Relaxed structures: AgGaO2

In AgGaO2, every O atom was replaced by S or Se. Each began in the structure of AgGaO2, and the atoms and the lattice relaxed within its symmetry.

AgGaO2 (R-3m), relaxed in MS-PBEl (VASP):
{"group": "R-3m", "cell": {"a": 3.018, "c": 18.685}, "sites": [["Ag", "3a", 0, 0, 0], ["Ga", "3b", 0, 0, 0.5], ["O", "6c", 0, 0, 0.1127]]}

AgGaO2 (R-3m), relaxed in SCAN0 (VASP):
{"group": "R-3m", "cell": {"a": 2.971, "c": 18.472}, "sites": [["Ag", "3a", 0, 0, 0], ["Ga", "3b", 0, 0, 0.5], ["O", "6c", 0, 0, 0.1127]]}

AgGaS2 (R-3m), relaxed in r2SCAN (our DFT code):
{"group": "R-3m", "cell": {"a": 3.586, "c": 21.974}, "sites": [["Ag", "3a", 0, 0, 0], ["Ga", "3b", 0, 0, 0.5], ["S", "6c", 0, 0, 0.1071]]}

AgGaS2 (R-3m), relaxed in PBEsol (our DFT code):
{"group": "R-3m", "cell": {"a": 3.566, "c": 21.767}, "sites": [["Ag", "3a", 0, 0, 0], ["Ga", "3b", 0, 0, 0.5], ["S", "6c", 0, 0, 0.1067]]}

AgGaS2 (R-3m), relaxed in MS-PBEl (VASP):
{"group": "R-3m", "cell": {"a": 3.621, "c": 21.952}, "sites": [["Ag", "3a", 0, 0, 0], ["Ga", "3b", 0, 0, 0.5], ["S", "6c", 0, 0, 0.1072]]}

AgGaS2 (R-3m), relaxed in SCAN0 (VASP):
{"group": "R-3m", "cell": {"a": 3.562, "c": 21.846}, "sites": [["Ag", "3a", 0, 0, 0], ["Ga", "3b", 0, 0, 0.5], ["S", "6c", 0, 0, 0.1072]]}

AgGaSe2 (R-3m), unstable to distortion according to a learned potential, relaxed in r2SCAN (our DFT code):
{"group": "R-3m", "cell": {"a": 3.786, "c": 23.111}, "sites": [["Ag", "3a", 0, 0, 0], ["Ga", "3b", 0, 0, 0.5], ["Se", "6c", 0, 0, 0.1068]]}

AgGaSe2 (R-3m), unstable to distortion according to a learned potential, relaxed in PBEsol (our DFT code):
{"group": "R-3m", "cell": {"a": 3.765, "c": 22.912}, "sites": [["Ag", "3a", 0, 0, 0], ["Ga", "3b", 0, 0, 0.5], ["Se", "6c", 0, 0, 0.1065]]}

AgGaSe2 (R-3m), unstable to distortion according to a learned potential, relaxed in MS-PBEl (VASP):
{"group": "R-3m", "cell": {"a": 3.825, "c": 23.076}, "sites": [["Ag", "3a", 0, 0, 0], ["Ga", "3b", 0, 0, 0.5], ["Se", "6c", 0, 0, 0.1069]]}

AgGaSe2 (R-3m), unstable to distortion according to a learned potential, relaxed in r2SCAN+D3(BJ) (our DFT code):
{"group": "R-3m", "cell": {"a": 3.753, "c": 23.048}, "sites": [["Ag", "3a", 0, 0, 0], ["Ga", "3b", 0, 0, 0.5], ["Se", "6c", 0, 0, 0.1066]]}

AgGaSe2 (R-3m), unstable to distortion according to a learned potential, relaxed in LDA (CP2K):
{"group": "R-3m", "cell": {"a": 3.731, "c": 22.859}, "sites": [["Ag", "3a", 0, 0, 0], ["Ga", "3b", 0, 0, 0.5], ["Se", "6c", 0, 0, 0.1066]]}
